BaZrAu4Al4 (P4mm)

The starting structure is that of EuAu2Al2 (P4/nmm), with Eu replaced by equal parts of Ba and Zr in one ordered arrangement.

We optimised the atoms and lattice with plane-wave PBE in VASP, keeping the symmetry. For comparison we relaxed it with the machine-learned potential MACE-MPA-0.

Computing times, on virtual CPUs of a shared server
Method | k-points | One run
PBE (VASP) | 8×8×3 | 3.6 min on 1 CPU
r2SCAN (VASP) | 8×8×3 | 2.6 min on 4 CPUs
MACE-MPA-0 | n/a | under 1 s on 1 CPU
One run is the wall time to compute the 10-atom cell from scratch, at fixed geometry with those k-points, plus any analysis of its bands, orbitals and charges, which differs between methods.

The density of states is a broadened average over interpolated bands, and can be 20% or more from the value at the Fermi level itself. The k-mesh alone can make changes of about 3% in the density of states, so its trend here is hardly resolved.

The crystal is tetragonal (P4mm). Its primitive cell in fractional coordinates:
a, b, c = 4.409, 4.409, 10.666 Å; α, β, γ = 90°, 90°, 90°
Al 0 0 0.1378
Al 0.5 0.5 0.8874
Al 0 0.5 0.4792
Al 0.5 0 0.4792
Zr 0.5 0.5 0.2482
Ba 0 0 0.7504
Au 0 0 0.3625
Au 0.5 0.5 0.6177
Au 0 0.5 0.0188
Au 0.5 0 0.0188

Property | PBE | MACE-MPA-0
Formation energy (eV/atom) | −0.530 | −0.513
Volume per atom (Å³) | 20.73 | 20.74
Bulk modulus (GPa) | n/a | 79
Density of states at E_F (states/eV per atom) | 0.51 | n/a

It has no band gap in PBE.

At 0 K, MACE-MPA-0 finds no imaginary vibration in a supercell of 40 atoms.